Relaxed structures: Sc4Zr5

Films of Sc4Zr5 with (110) faces were cut to different thicknesses. Each has the bulk's composition, and bare surfaces. Indices refer to the conventional cell of the ordered crystal (I4/mmm). On the cubic axes of the simpler crystal in which Sc and Zr aren't told apart, (110) is of the type {100}. The in-plane lattice was held at the bulk's, and all atoms relaxed.

Sc4Zr5 (I4/mmm), relaxed in PBEsol:
{"group": "I4/mmm", "cell": {"a": 9.538, "c": 4.474}, "sites": [["Sc", "8i", 0, 0.3258, 0], ["Zr", "2a", 0, 0, 0], ["Zr", "8h", 0.1646, 0.1646, 0.5]]}

Sc4Zr5 (I4/mmm), relaxed in r2SCAN+D3(BJ)-ATM:
{"group": "I4/mmm", "cell": {"a": 9.647, "c": 4.54}, "sites": [["Sc", "8i", 0, 0.3258, 0], ["Zr", "2a", 0, 0, 0], ["Zr", "8h", 0.1641, 0.1641, 0.5]]}

The (110) surface of Sc4Zr5 (I4/mmm), 6.7 Å film, relaxed in r2SCAN:
9
Lattice="7.2249 -0.0066 0 -1.4365 4.3303 0 0 0 17.4406" pbc="T T F"
Sc 4.41 1.463 6.539
Sc 1.378 2.861 6.539
Zr 0 0 6.788
Zr 2.2 0.73 8.72
Zr -0.718 2.165 8.72
Zr 3.589 3.594 8.72
Zr 0 0 10.653
Sc 4.41 1.463 10.902
Sc 1.378 2.861 10.902

The (110) surface of Sc4Zr5 (I4/mmm), 6.7 Å film, relaxed in PBEsol:
9
Lattice="7.1061 0.0004 0 -1.4088 4.2467 0 0 0 17.4406" pbc="T T F"
Sc 4.337 1.439 6.558
Sc 1.361 2.808 6.558
Zr 0 0 6.816
Zr 2.185 0.725 8.72
Zr -0.704 2.123 8.72
Zr 3.513 3.522 8.72
Zr 0 0 10.625
Sc 4.337 1.439 10.883
Sc 1.361 2.808 10.883

The (110) surface of Sc4Zr5 (I4/mmm), 6.7 Å film, relaxed in r2SCAN+D3(BJ)-ATM:
9
Lattice="7.1889 -0.0068 0 -1.4295 4.309 0 0 0 17.4406" pbc="T T F"
Sc 4.387 1.455 6.535
Sc 1.373 2.847 6.535
Zr 0 0 6.781
Zr 2.19 0.726 8.72
Zr -0.715 2.155 8.72
Zr 3.57 3.576 8.72
Zr 0 0 10.66
Sc 4.387 1.455 10.906
Sc 1.373 2.847 10.906

The (110) surface of Sc4Zr5 (I4/mmm), 13.5 Å film, relaxed in r2SCAN:
18
Lattice="7.2249 -0.0066 0 -1.4365 4.3303 0 0 0 24.1852" pbc="T T F"
Sc 4.381 1.453 6.472
Sc 1.407 2.87 6.472
Zr 0 0 6.64
Zr 2.16 0.717 8.574
Zr 3.628 3.607 8.574
Zr -0.718 2.165 8.659
Zr 0 0 10.942
Sc 4.406 1.462 10.935
Sc 1.382 2.862 10.935
Sc 2.1 0.697 13.25
Zr -0.718 2.165 13.244
Sc 3.688 3.627 13.25
Zr 0 0 15.526
Zr 4.347 1.442 15.611
Zr 1.442 2.882 15.611
Zr -0.718 2.165 17.545
Sc 2.125 0.705 17.713
Sc 3.663 3.619 17.713

The (110) surface of Sc4Zr5 (I4/mmm), 13.5 Å film, relaxed in PBEsol:
18
Lattice="7.1061 0.0004 0 -1.4088 4.2467 0 0 0 24.1852" pbc="T T F"
Sc 4.325 1.435 6.546
Sc 1.373 2.812 6.546
Zr 0 0 6.762
Zr 2.146 0.712 8.647
Zr 3.552 3.535 8.647
Zr -0.704 2.123 8.739
Zr 0 0 10.948
Sc 4.33 1.436 10.958
Sc 1.368 2.811 10.958
Sc 2.072 0.687 13.227
Zr -0.704 2.123 13.237
Sc 3.625 3.56 13.227
Zr 0 0 15.446
Zr 4.256 1.412 15.539
Zr 1.441 2.835 15.539
Zr -0.704 2.123 17.423
Sc 2.077 0.689 17.639
Sc 3.62 3.558 17.639

The (110) surface of Sc4Zr5 (I4/mmm), 13.5 Å film, relaxed in r2SCAN+D3(BJ)-ATM:
18
Lattice="7.1889 -0.0068 0 -1.4295 4.309 0 0 0 24.1852" pbc="T T F"
Sc 4.359 1.446 6.482
Sc 1.4 2.856 6.482
Zr 0 0 6.653
Zr 2.152 0.714 8.589
Zr 3.608 3.588 8.589
Zr -0.715 2.155 8.675
Zr 0 0 10.948
Sc 4.381 1.453 10.941
Sc 1.378 2.849 10.941
Sc 2.093 0.694 13.244
Zr -0.715 2.155 13.237
Sc 3.666 3.608 13.244
Zr 0 0 15.51
Zr 4.322 1.434 15.597
Zr 1.437 2.868 15.597
Zr -0.715 2.155 17.532
Sc 2.115 0.702 17.704
Sc 3.645 3.601 17.704

The (110) surface of Sc4Zr5 (I4/mmm), 20.2 Å film, relaxed in r2SCAN:
27
Lattice="7.2249 -0.0066 0 -1.4365 4.3303 0 0 0 30.9297" pbc="T T F"
Sc 4.388 1.456 6.415
Sc 1.4 2.868 6.415
Zr 0 0 6.598
Zr 2.163 0.718 8.523
Zr 3.625 3.606 8.523
Zr -0.718 2.165 8.614
Zr 0 0 10.849
Sc 4.407 1.462 10.868
Sc 1.382 2.862 10.868
Sc 2.116 0.702 13.227
Zr -0.718 2.165 13.186
Sc 3.672 3.622 13.227
Zr 0 0 15.465
Zr 4.384 1.455 15.465
Zr 1.404 2.869 15.465
Sc 2.116 0.702 17.702
Zr -0.718 2.165 17.744
Sc 3.672 3.622 17.702
Zr 0 0 20.081
Sc 4.407 1.462 20.062
Sc 1.382 2.862 20.062
Zr -0.718 2.165 22.316
Zr 2.163 0.718 22.407
Zr 3.625 3.606 22.407
Zr 0 0 24.332
Sc 4.388 1.456 24.515
Sc 1.4 2.868 24.515

The (110) surface of Sc4Zr5 (I4/mmm), 20.2 Å film, relaxed in PBEsol:
27
Lattice="7.1061 0.0004 0 -1.4088 4.2467 0 0 0 30.9297" pbc="T T F"
Sc 4.327 1.436 6.547
Sc 1.37 2.812 6.547
Zr 0 0 6.764
Zr 2.148 0.713 8.646
Zr 3.549 3.535 8.646
Zr -0.704 2.123 8.739
Zr 0 0 10.924
Sc 4.328 1.436 10.941
Sc 1.369 2.811 10.941
Zr -0.704 2.123 13.226
Sc 2.084 0.691 13.257
Sc 3.613 3.556 13.257
Zr 0 0 15.465
Zr 4.308 1.429 15.465
Zr 1.39 2.818 15.465
Sc 2.084 0.691 17.673
Zr -0.704 2.123 17.704
Sc 3.613 3.556 17.673
Zr 0 0 20.005
Sc 4.328 1.436 19.988
Sc 1.369 2.811 19.988
Zr -0.704 2.123 22.19
Zr 2.148 0.713 22.283
Zr 3.549 3.535 22.283
Zr 0 0 24.166
Sc 4.327 1.436 24.383
Sc 1.37 2.812 24.383

The (110) surface of Sc4Zr5 (I4/mmm), 20.2 Å film, relaxed in r2SCAN+D3(BJ)-ATM:
27
Lattice="7.1889 -0.0068 0 -1.4295 4.309 0 0 0 30.9297" pbc="T T F"
Sc 4.364 1.448 6.446
Sc 1.396 2.855 6.446
Zr 0 0 6.626
Zr 2.154 0.714 8.556
Zr -0.715 2.155 8.646
Zr 3.606 3.588 8.556
Zr 0 0 10.877
Sc 4.382 1.454 10.892
Sc 1.377 2.849 10.892
Sc 2.108 0.699 13.236
Zr -0.715 2.155 13.195
Sc 3.651 3.603 13.236
Zr 0 0 15.465
Zr 4.358 1.446 15.465
Zr 1.401 2.856 15.465
Sc 2.108 0.699 17.694
Zr -0.715 2.155 17.734
Sc 3.651 3.603 17.694
Sc 4.382 1.454 20.038
Sc 1.377 2.849 20.038
Zr 0 0 20.053
Zr -0.715 2.155 22.284
Zr 2.154 0.714 22.374
Zr 3.606 3.588 22.374
Zr 0 0 24.304
Sc 4.364 1.448 24.484
Sc 1.396 2.855 24.484
